Relaxed structures: NiAl5

The amount of Ge in strained NiAl5 was varied, by putting it in place of one Al atom (site 1 of 3) in cells of 36, 24 and 6 atoms. In each cell the atoms and the lattice normal to the strained plane relaxed.

NiAl5 (C2/m), under +4.5% of biaxial strain in the (001) plane ({111} on the underlying cubic axes), relaxed in PBEsol (VASP):
{"group": "C2/m", "cell": {"a": 4.927, "b": 8.696, "c": 4.581, "beta": 110.81}, "sites": [["Al", "2a", 0, 0, 0], ["Al", "4g", 0, 0.3453, 0], ["Al", "4h", 0, 0.1691, 0.5], ["Ni", "2d", 0, 0.5, 0.5]]}

NiAl5 (C2/m), under +4.5% of biaxial strain in the (001) plane ({111} on the underlying cubic axes), relaxed in WC (GPAW):
{"group": "C2/m", "cell": {"a": 4.927, "b": 8.696, "c": 4.588, "beta": 110.84}, "sites": [["Al", "2a", 0, 0, 0], ["Al", "4g", 0, 0.3452, 0], ["Al", "4h", 0, 0.1691, 0.5], ["Ni", "2d", 0, 0.5, 0.5]]}

NiAl5 (C2/m), under +4.5% of biaxial strain in the (001) plane ({111} on the underlying cubic axes), relaxed in r2SCAN (VASP):
{"group": "C2/m", "cell": {"a": 4.927, "b": 8.696, "c": 4.57, "beta": 110.83}, "sites": [["Al", "2a", 0, 0, 0], ["Al", "4g", 0, 0.3449, 0], ["Al", "4h", 0, 0.1689, 0.5], ["Ni", "2d", 0, 0.5, 0.5]]}

Ge substituting for Al (site 1 of 3) in NiAl5 (C2/m), under +4.5% of biaxial strain in the (001) plane ({111} on the underlying cubic axes), 3.33% Ge, relaxed in PBEsol (VASP):
36
Lattice="7.4255 -4.2869 0.0202 -0.1413 -8.5729 0.0202 4.2073 1.3947 -8.5409" pbc="T T T"
Al 9.082 -10.025 -8.478
Al 8.962 -4.377 -8.471
Al 6.657 -2.884 -8.507
Ni 9.919 -8.527 -6.403
Ni 5.033 -8.414 -6.359
Al 7.357 -7.155 -6.362
Al 9.89 -5.753 -6.396
Al 4.922 -5.746 -6.398
Ni 7.257 -4.452 -6.381
Al 4.932 -2.943 -6.433
Al 9.967 -2.904 -6.375
Al 7.375 -9.988 -6.344
Al 3.318 -8.538 -4.273
Al 3.271 -5.719 -4.254
Al 5.823 -4.273 -4.254
Al 3.227 -2.903 -4.296
Al 8.174 -2.942 -4.254
Al 5.794 -1.464 -4.291
Al 8.303 -8.516 -4.213
Al 5.663 -7.204 -4.212
Al 8.218 -5.743 -4.216
Al 1.579 -8.576 -2.143
Al 6.503 -8.597 -2.091
Ni 4.139 -7.145 -2.084
Al 1.561 -5.709 -2.132
Al 6.506 -5.721 -2.074
Al 4.097 -4.288 -2.109
Ni 6.407 -2.952 -2.126
Ni 1.866 -2.822 -2.149
Al 4.14 -1.475 -2.145
Al 7.207 -10.1 -0.016
Al -0.123 -8.559 0
Al 4.8 -8.605 0.027
Al 2.425 -7.094 -0.009
Ge 0.129 -2.758 0.007
Al 2.442 -1.448 0.007

Ge substituting for Al (site 1 of 3) in NiAl5 (C2/m), under +4.5% of biaxial strain in the (001) plane ({111} on the underlying cubic axes), 5% Ge, relaxed in PBEsol (VASP):
24
Lattice="5.8108 -1.4362 -4.2612 -1.7561 -5.7223 -4.2612 -6.6121 2.851 -4.3142" pbc="T T T"
Al -1.76 -2.888 -10.678
Al -3.484 -2.936 -8.562
Ge -0.744 -1.384 -8.562
Al 1.693 -5.665 -8.536
Al -1.006 -4.354 -8.503
Al 1.647 -2.875 -8.507
Ni -4.847 -0.067 -6.477
Al -2.492 1.341 -6.471
Al -0.011 -5.718 -6.398
Ni 2.515 -4.432 -6.372
Ni -2.637 -4.158 -6.438
Al -0.062 -2.868 -6.402
Al -5.117 -2.848 -6.392
Al -2.557 -1.482 -6.446
Al 2.528 -1.377 -6.412
Ni 0.032 0.142 -6.386
Al -1.748 -5.703 -4.303
Al -1.779 -2.904 -4.274
Al 3.186 -2.932 -4.307
Al 0.842 -1.42 -4.274
Al -1.571 0.001 -4.315
Al -4.231 1.369 -4.301
Al 0.82 -4.22 -4.234
Al -0.865 -1.45 -2.147

Ge substituting for Al (site 1 of 3) in NiAl5 (C2/m), under +4.5% of biaxial strain in the (001) plane ({111} on the underlying cubic axes), 20% Ge, relaxed in PBEsol (VASP):
6
Lattice="-0.8239 1.4546 4.2943 2.428 -4.2865 0.0021 4.9974 -0.0002 0.0011" pbc="T T T"
Ge 5.037 -2.809 0.002
Al 2.378 -1.484 0.001
Al 4.949 -0.028 0.001
Al 3.201 -2.888 2.149
Ni 0.993 -1.308 2.148
Al 3.268 -0.019 2.148

Ge substituting for Al (site 1 of 3) in NiAl5 (C2/m), under +4.5% of biaxial strain in the (001) plane ({111} on the underlying cubic axes), 20% Ge, relaxed in WC (GPAW):
6
Lattice="-0.8238 1.4543 4.3086 2.428 -4.2865 0.0024 4.9974 -0.0002 0.0012" pbc="T T T"
Ge 5.034 -2.81 0.002
Al 2.379 -1.483 0.001
Al 4.948 -0.028 0.001
Al 3.193 -2.893 2.157
Ni 1.005 -1.301 2.156
Al 3.268 -0.02 2.156

Ge substituting for Al (site 1 of 3) in NiAl5 (C2/m), under +4.5% of biaxial strain in the (001) plane ({111} on the underlying cubic axes), 20% Ge, relaxed in r2SCAN (VASP):
6
Lattice="-0.8245 1.4556 4.2857 2.428 -4.2865 0.0007 4.9974 -0.0002 0.0004" pbc="T T T"
Ge 5.034 -2.811 0.001
Al 2.381 -1.482 0
Al 4.947 -0.029 0
Al 3.196 -2.89 2.144
Ni 0.999 -1.304 2.143
Al 3.268 -0.018 2.143
